Relaxed structures: BiPTe

In BiPTe, a fraction x of the Te atoms was replaced by S. Every composition used one cell of 12 atoms with 4 of these sites, and the atoms and the lattice relaxed.

BiPTe (Pnma), relaxed in PBEsol (VASP):
{"group": "Pnma", "cell": {"a": 8.287, "b": 3.904, "c": 10.026}, "sites": [["Bi", "4c", 0.1736, 0.25, 0.762], ["P", "4c", 0.0827, 0.25, 0.5011], ["Te", "4c", 0.0984, 0.25, 0.1274]]}
